Relaxed structures: AlAsO4

In AlAsO4, a fraction x of the As atoms was replaced by P. Every composition used one cell of 24 atoms with 4 of these sites, and the atoms and the lattice relaxed.

Al2AsPO8 (I-4), relaxed in PBEsol (VASP):
{"group": "I-4", "cell": {"a": 7.185, "c": 14.985}, "sites": [["Al", "8g", 0.2395, 0.2561, 0.3752], ["As", "2a", 0, 0, 0], ["As", "2d", 0, 0.5, 0.75], ["O", "8g", 0.0493, 0.8097, 0.0625], ["O", "8g", 0.0568, 0.3329, 0.3078], ["O", "8g", 0.0657, 0.317, 0.8139], ["O", "8g", 0.0736, 0.841, 0.5585], ["P", "2b", 0, 0, 0.5], ["P", "2c", 0, 0.5, 0.25]]}

Al4AsP3O16 (I-4), relaxed in PBEsol (VASP):
{"group": "I-4", "cell": {"a": 7.153, "c": 14.937}, "sites": [["Al", "8g", 0.2416, 0.7479, 0.1228], ["As", "2d", 0, 0.5, 0.75], ["O", "8g", 0.0569, 0.8315, 0.0576], ["O", "8g", 0.0583, 0.3143, 0.8144], ["O", "8g", 0.0674, 0.3377, 0.3087], ["O", "8g", 0.0749, 0.8402, 0.5584], ["P", "2a", 0, 0, 0], ["P", "2b", 0, 0, 0.5], ["P", "2c", 0, 0.5, 0.25]]}
